Relaxed structures: CaZrO3

In CaZrO3, one O atom in 24 (3-fold site) was replaced by C or Si. All runs used one cell of 40 atoms, in which the atoms and the lattice relaxed.

C substituting for O (3-fold site) in CaZrO3 (Pnma), 1 in 24, spin-polarized, relaxed in HSE06:
40
Lattice="-5.7506 -0.0066 -5.5602 5.8475 -0.0076 -5.6606 0.0491 -8.003 -5.6206" pbc="T T T"
O -1.018 -7.566 -15.133
Ca 0.399 -5.971 -14.084
O -0.153 -6.012 -11.813
Zr 0.1 -7.976 -11.236
Ca -2.538 -6.019 -11.183
Ca 3.263 -5.955 -11.182
Zr 0.087 -0.018 -11.205
Zr 0.005 -3.985 -11.131
O 0.309 -2.01 -10.578
O -3.956 -7.578 -10.096
O 1.832 -7.568 -10.136
O -3.951 -4.466 -10.119
O 1.817 -4.432 -10.129
O 4.7 -4.416 -9.584
O -1.057 -7.651 -9.511
O -1.048 -4.63 -9.487
O -2.503 -2.017 -9.053
O 3.181 -2.007 -8.996
Zr -2.729 -4.011 -8.482
Zr -2.84 -7.971 -8.394
Ca 0.4 -6.082 -8.446
Zr 2.959 -4.007 -8.439
Zr -2.805 -0.034 -8.41
Ca -0.18 -1.955 -8.292
O 2.753 -6.026 -7.892
O -3.069 -6.002 -7.806
C -4.6 -3.58 -7.306
O 1.213 -3.582 -7.323
O 1.25 -0.427 -7.292
O 4.145 -0.468 -6.776
O -1.674 -3.554 -6.728
O 4.024 -3.618 -6.675
O -1.662 -0.47 -6.725
O -0.188 -6.011 -6.185
Ca 2.627 -1.982 -5.749
Zr 0.052 -4.002 -5.615
Ca -3.12 -2.002 -5.625
O 0.282 -1.999 -5.062
Ca -0.329 -1.871 -2.813
O 1.195 -0.423 -1.697

C substituting for O (3-fold site) in CaZrO3 (Pnma), 1 in 24, spin-polarized, relaxed in PBEsol:
40
Lattice="-5.7385 -0.0072 -5.5359 5.8299 -0.0079 -5.6303 0.0461 -7.9742 -5.5939" pbc="T T T"
O -1.011 -7.527 -15.049
Ca 0.406 -5.941 -14.016
O -0.17 -5.991 -11.778
Zr 0.094 -7.945 -11.179
Zr 0.081 -0.015 -11.15
Ca -2.52 -5.994 -11.119
Ca 3.256 -5.933 -11.126
Zr -0.002 -3.966 -11.076
O 0.319 -2.003 -10.508
O -3.941 -7.534 -10.06
O 1.832 -7.521 -10.093
O -3.944 -4.461 -10.081
O 1.808 -4.434 -10.086
O -1.048 -7.614 -9.453
O 4.686 -4.414 -9.53
O -1.059 -4.663 -9.449
O -2.489 -2.009 -9.034
O 3.174 -1.999 -8.971
Zr -2.834 -7.941 -8.356
Ca 0.406 -6.063 -8.412
Zr -2.725 -3.989 -8.444
Zr 2.945 -3.991 -8.397
Zr -2.802 -0.033 -8.368
Ca -0.193 -1.937 -8.244
O -3.076 -5.977 -7.751
O 2.734 -6.005 -7.831
C -4.595 -3.58 -7.277
O 1.197 -3.552 -7.297
O 1.243 -0.442 -7.258
O -1.68 -3.518 -6.695
O -1.663 -0.489 -6.686
O 4.125 -0.483 -6.732
O 4.004 -3.584 -6.638
O -0.205 -5.988 -6.177
Ca 2.603 -1.97 -5.727
Zr 0.047 -3.985 -5.588
Ca -3.13 -1.992 -5.607
O 0.288 -1.991 -5.016
Ca -0.337 -1.879 -2.788
O 1.187 -0.442 -1.693

C substituting for O (3-fold site) in CaZrO3 (Pnma), 1 in 24, spin-polarized, relaxed in r2SCAN:
40
Lattice="-5.7644 -0.007 -5.5639 5.8589 -0.0079 -5.6616 0.0479 -8.0125 -5.6234" pbc="T T T"
O -1.017 -7.568 -15.133
Ca 0.408 -5.978 -14.093
O -0.162 -6.02 -11.832
Zr 0.098 -7.984 -11.24
Ca -2.532 -6.025 -11.182
Ca 3.278 -5.965 -11.182
Zr 0.084 -0.017 -11.21
Zr 0.005 -3.988 -11.137
O 0.319 -2.013 -10.57
O -3.962 -7.576 -10.108
O 1.84 -7.567 -10.146
O -3.96 -4.481 -10.131
O 1.821 -4.45 -10.138
O 4.711 -4.432 -9.582
O -1.055 -7.652 -9.508
O -1.055 -4.654 -9.493
O -2.503 -2.019 -9.071
O 3.189 -2.009 -9.012
Ca 0.408 -6.087 -8.455
Zr -2.738 -4.014 -8.484
Zr -2.847 -7.979 -8.398
Zr 2.964 -4.012 -8.441
Zr -2.814 -0.034 -8.413
Ca -0.192 -1.955 -8.293
O 2.753 -6.034 -7.881
O -3.084 -6.008 -7.796
C -4.618 -3.581 -7.319
O 1.207 -3.579 -7.334
O 1.247 -0.437 -7.3
O 4.146 -0.479 -6.77
O 4.027 -3.611 -6.673
O -1.685 -3.546 -6.727
O -1.671 -0.481 -6.722
O -0.199 -6.018 -6.202
Ca 2.621 -1.983 -5.753
Zr 0.051 -4.006 -5.617
Ca -3.138 -2.001 -5.631
O 0.287 -2.002 -5.051
Ca -0.339 -1.878 -2.81
O 1.192 -0.433 -1.703

C substituting for O (3-fold site) in CaZrO3 (Pnma), 1 in 24, spin-polarized, relaxed in r2SCAN+rVV10:
40
Lattice="-5.7531 -0.0069 -5.548 5.8473 -0.0086 -5.6453 0.0482 -7.9892 -5.6078" pbc="T T T"
O -1.014 -7.542 -15.088
Ca 0.412 -5.964 -14.056
O -0.164 -6.001 -11.805
Zr 0.098 -7.961 -11.208
Zr 0.084 -0.019 -11.178
Ca -2.521 -6.011 -11.148
Ca 3.277 -5.951 -11.149
Zr 0.006 -3.977 -11.106
O 0.323 -2.007 -10.533
O -3.953 -7.548 -10.081
O 1.838 -7.542 -10.121
O -3.948 -4.471 -10.107
O 1.821 -4.44 -10.114
O 4.705 -4.421 -9.551
O -1.053 -7.624 -9.479
O -1.049 -4.646 -9.463
O -2.493 -2.013 -9.053
O 3.182 -2.002 -8.989
Zr -2.731 -4.003 -8.461
Zr -2.841 -7.955 -8.375
Ca 0.412 -6.071 -8.431
Zr 2.958 -4.002 -8.417
Zr -2.809 -0.036 -8.388
Ca -0.196 -1.951 -8.267
O 2.747 -6.017 -7.855
O -3.081 -5.988 -7.768
C -4.61 -3.564 -7.302
O 1.202 -3.567 -7.316
O 1.241 -0.437 -7.283
O 4.018 -3.595 -6.652
O -1.682 -3.53 -6.706
O -1.672 -0.482 -6.698
O 4.134 -0.481 -6.746
O -0.202 -6 -6.19
Ca 2.611 -1.978 -5.738
Zr 0.051 -3.996 -5.602
Ca -3.136 -1.997 -5.615
O 0.289 -1.995 -5.031
Ca -0.344 -1.878 -2.799
O 1.186 -0.436 -1.701

C substituting for O (3-fold site) in CaZrO3 (Pnma), 1 in 24, spin-polarized, relaxed in HISS:
40
Lattice="-5.7365 -0.0065 -5.5501 5.8336 -0.0079 -5.6508 0.0495 -7.9821 -5.6108" pbc="T T T"
O -1.019 -7.548 -15.11
Ca 0.397 -5.962 -14.063
O -0.152 -5.996 -11.79
Zr 0.1 -7.958 -11.217
Ca -2.532 -6.005 -11.164
Ca 3.258 -5.943 -11.159
Zr 0.088 -0.021 -11.185
Zr 0.01 -3.98 -11.115
O 0.312 -2.005 -10.561
O -3.95 -7.556 -10.074
O 1.825 -7.55 -10.116
O -3.941 -4.455 -10.1
O 1.813 -4.42 -10.111
O 4.689 -4.405 -9.567
O -1.057 -7.63 -9.496
O -1.042 -4.603 -9.469
O -2.495 -2.012 -9.033
O 3.174 -2.001 -8.978
Zr -2.724 -4.005 -8.464
Zr -2.833 -7.951 -8.379
Ca 0.398 -6.064 -8.431
Zr 2.954 -3.998 -8.422
Zr -2.799 -0.035 -8.395
Ca -0.18 -1.956 -8.282
O 2.746 -6.011 -7.881
O -3.062 -5.985 -7.792
C -4.59 -3.56 -7.297
O 1.212 -3.575 -7.308
O 1.246 -0.423 -7.28
O 4.135 -0.466 -6.766
O 4.016 -3.611 -6.665
O -1.667 -3.547 -6.716
O -1.658 -0.466 -6.713
O -0.188 -5.995 -6.172
Ca 2.624 -1.979 -5.736
Zr 0.053 -3.993 -5.605
Ca -3.109 -1.997 -5.613
O 0.282 -1.993 -5.054
Ca -0.33 -1.862 -2.809
O 1.192 -0.418 -1.693

Si substituting for O (3-fold site) in CaZrO3 (Pnma), 1 in 24, spin-polarized, relaxed in HSE06:
40
Lattice="-5.7614 0.0155 -5.5584 5.9763 -0.0086 -5.7809 0.1243 -8.0207 -5.6648" pbc="T T T"
O -0.903 -7.559 -15.316
Zr 3.15 -7.928 -14.201
Ca 0.487 -6.027 -14.218
O -0.035 -6.011 -11.921
Zr 0.237 -7.92 -11.371
Ca -2.452 -6.039 -11.304
Ca 3.43 -5.923 -11.271
Zr 0.194 -0.031 -11.327
Zr 0.048 -3.951 -11.085
O 0.374 -1.995 -10.585
O 1.958 -7.633 -10.246
O -3.839 -4.469 -10.201
O 1.908 -4.448 -10.16
O -3.9 -7.601 -10.143
O 4.811 -4.422 -9.781
O -1.015 -7.673 -9.663
O -0.924 -4.831 -9.543
O -2.302 -2.041 -9.192
O 3.295 -2.005 -9.047
Zr -2.515 -4.039 -8.607
Zr 3.116 -4.018 -8.5
Zr -2.728 -0.062 -8.502
Ca 0.589 -6.127 -8.446
Ca -0.056 -1.944 -8.279
O 2.958 -6.075 -8.045
O -3.002 -5.991 -7.828
O 1.326 -3.635 -7.39
Si -4.664 -3.412 -7.432
O 1.328 -0.346 -7.398
O 4.273 -0.455 -6.933
O -1.536 -3.561 -6.832
O -1.594 -0.472 -6.824
O 4.026 -3.743 -6.617
O -0.1 -6.036 -6.192
Ca 2.713 -1.983 -5.848
Zr 0.161 -4.031 -5.641
Ca -2.917 -1.979 -5.57
O 0.306 -1.981 -5.2
Ca -0.407 -1.565 -3.009
O 1.205 -0.307 -1.749

Si substituting for O (3-fold site) in CaZrO3 (Pnma), 1 in 24, spin-polarized, relaxed in PBEsol:
40
Lattice="-5.7747 0.0282 -5.5383 5.947 -0.014 -5.7152 0.1155 -7.983 -5.6165" pbc="T T T"
O -0.946 -7.506 -15.195
Zr 3.097 -7.877 -14.076
Ca 0.477 -5.974 -14.147
O -0.057 -5.965 -11.872
Zr 0.204 -7.88 -11.294
Ca -2.477 -5.984 -11.213
Zr 0.152 -0.028 -11.25
Ca 3.414 -5.937 -11.132
Zr 0.047 -3.956 -11.047
O 0.402 -1.988 -10.529
O 1.929 -7.595 -10.159
O -3.936 -7.504 -10.066
O -3.909 -4.461 -10.062
O 1.875 -4.456 -10.072
O 4.754 -4.437 -9.7
O -1.048 -7.587 -9.588
O -0.942 -4.792 -9.491
O -2.296 -2.031 -9.153
O 3.253 -1.99 -8.964
Zr -2.508 -4.022 -8.498
Ca 0.594 -6.08 -8.4
Zr 3.109 -4.011 -8.406
Zr -2.758 -0.079 -8.439
Ca -0.069 -1.95 -8.243
O 2.93 -6.061 -7.953
O -3.02 -5.941 -7.724
Si -4.703 -3.315 -7.461
O 1.283 -0.359 -7.351
O 1.298 -3.616 -7.326
O -1.543 -3.504 -6.768
O -1.633 -0.481 -6.756
O 4.219 -0.458 -6.847
O 3.953 -3.759 -6.506
O -0.119 -6.004 -6.172
Ca 2.683 -1.975 -5.786
Zr 0.149 -4.012 -5.591
Ca -2.953 -1.995 -5.535
O 0.296 -1.962 -5.138
Ca -0.453 -1.514 -2.996
O 1.18 -0.317 -1.745

Si substituting for O (3-fold site) in CaZrO3 (Pnma), 1 in 24, spin-polarized, relaxed in r2SCAN:
40
Lattice="-5.7765 0.0175 -5.5631 5.9817 -0.0075 -5.7751 0.1201 -8.031 -5.662" pbc="T T T"
O -0.91 -7.559 -15.307
Zr 3.146 -7.931 -14.194
Ca 0.496 -6.03 -14.225
O -0.05 -6.014 -11.935
Zr 0.228 -7.925 -11.372
Ca -2.456 -6.04 -11.297
Ca 3.436 -5.942 -11.255
Zr 0.185 -0.026 -11.329
Zr 0.044 -3.955 -11.088
O 0.399 -1.995 -10.582
O 1.961 -7.636 -10.25
O -3.867 -4.493 -10.19
O 1.902 -4.471 -10.157
O -3.909 -7.592 -10.148
O 4.809 -4.441 -9.772
O -1.02 -7.665 -9.654
O -0.938 -4.843 -9.544
O -2.297 -2.043 -9.211
O 3.294 -2.006 -9.047
Zr -2.524 -4.039 -8.595
Ca 0.595 -6.127 -8.453
Zr 3.122 -4.025 -8.492
Zr -2.739 -0.064 -8.502
Ca -0.066 -1.947 -8.281
O 2.957 -6.086 -8.03
O -3.021 -5.994 -7.806
Si -4.691 -3.403 -7.451
O 1.313 -3.638 -7.393
O 1.317 -0.351 -7.405
O 4.266 -0.466 -6.917
O -1.553 -3.548 -6.822
O -1.61 -0.482 -6.815
O 4.009 -3.748 -6.593
O -0.118 -6.044 -6.208
Ca 2.702 -1.978 -5.848
Zr 0.156 -4.036 -5.64
Ca -2.948 -1.977 -5.571
O 0.31 -1.982 -5.191
Ca -0.416 -1.559 -3.014
O 1.199 -0.308 -1.757

Si substituting for O (3-fold site) in CaZrO3 (Pnma), 1 in 24, spin-polarized, relaxed in r2SCAN+rVV10:
40
Lattice="-5.765 0.0198 -5.5497 5.9641 -0.0096 -5.7553 0.12 -8.0077 -5.6453" pbc="T T T"
O -0.909 -7.537 -15.259
Zr 3.136 -7.905 -14.152
Ca 0.501 -6.012 -14.193
O -0.051 -5.99 -11.909
Zr 0.224 -7.9 -11.342
Ca -2.451 -6.026 -11.266
Zr 0.178 -0.028 -11.295
Ca 3.427 -5.931 -11.216
Zr 0.045 -3.945 -11.058
O 0.415 -1.988 -10.546
O 1.956 -7.614 -10.222
O -3.864 -4.488 -10.158
O -3.902 -7.559 -10.121
O 1.898 -4.46 -10.131
O 4.797 -4.43 -9.737
O -1.021 -7.632 -9.623
O -0.936 -4.834 -9.517
O -2.283 -2.038 -9.196
O 3.278 -1.998 -9.016
Zr -2.518 -4.029 -8.568
Zr 3.117 -4.017 -8.462
Zr -2.737 -0.071 -8.477
Ca 0.597 -6.109 -8.43
Ca -0.068 -1.944 -8.258
O 2.95 -6.072 -8.004
O -3.018 -5.971 -7.775
O 1.304 -3.631 -7.374
Si -4.688 -3.38 -7.443
O 1.306 -0.349 -7.386
O 4.246 -0.468 -6.888
O -1.557 -3.532 -6.797
O -1.617 -0.482 -6.787
O 3.991 -3.738 -6.564
O -0.125 -6.027 -6.196
Ca 2.688 -1.97 -5.832
Zr 0.153 -4.025 -5.624
Ca -2.959 -1.977 -5.55
O 0.309 -1.973 -5.175
Ca -0.421 -1.551 -3.008
O 1.192 -0.309 -1.754

Si substituting for O (3-fold site) in CaZrO3 (Pnma), 1 in 24, spin-polarized, relaxed in HISS:
40
Lattice="-5.7516 0.0189 -5.5514 5.9627 -0.0105 -5.77 0.126 -7.9965 -5.6547" pbc="T T T"
O -0.907 -7.534 -15.293
Zr 3.142 -7.908 -14.178
Ca 0.49 -6.007 -14.203
O -0.032 -5.987 -11.902
Zr 0.236 -7.899 -11.357
Ca -2.453 -6.025 -11.289
Zr 0.191 -0.036 -11.306
Ca 3.428 -5.919 -11.248
Zr 0.054 -3.95 -11.077
O 0.369 -1.99 -10.571
O 1.948 -7.612 -10.225
O -3.832 -4.455 -10.183
O 1.911 -4.428 -10.15
O -3.902 -7.567 -10.118
O 4.801 -4.407 -9.764
O -1.021 -7.64 -9.65
O -0.91 -4.789 -9.517
O -2.301 -2.032 -9.173
O 3.286 -1.996 -9.027
Zr -2.516 -4.034 -8.589
Zr 3.112 -4.011 -8.484
Zr -2.729 -0.064 -8.489
Ca 0.583 -6.109 -8.432
Ca -0.059 -1.948 -8.275
O 2.949 -6.057 -8.033
O -2.996 -5.97 -7.815
O 1.327 -3.626 -7.373
Si -4.656 -3.377 -7.429
O 1.319 -0.342 -7.385
O 4.26 -0.451 -6.92
O -1.526 -3.55 -6.82
O -1.597 -0.463 -6.811
O 4.018 -3.741 -6.605
O -0.101 -6.018 -6.178
Ca 2.711 -1.982 -5.836
Zr 0.16 -4.021 -5.636
Ca -2.895 -1.99 -5.557
O 0.299 -1.971 -5.191
Ca -0.409 -1.551 -3.005
O 1.198 -0.301 -1.748
